Relaxed structures: Mn2PI

In Mn2PI, every I atom was replaced by Cl or Br. Each began in the structure of Mn2PI, and the atoms and the lattice relaxed within its symmetry.

Mn2PBr (P3m1), held on the lattice of Mn2PI, spin-polarized, relaxed in rVV10:
{"group": "P3m1", "cell": {"a": 4.014, "c": 6.95}, "sites": [["Br", "1c", "2/3", "1/3", 0.9016], ["Mn", "1b", "1/3", "2/3", 0.089], ["Mn", "1c", "2/3", "1/3", 0.3425], ["P", "1b", "1/3", "2/3", 0.4169]]}
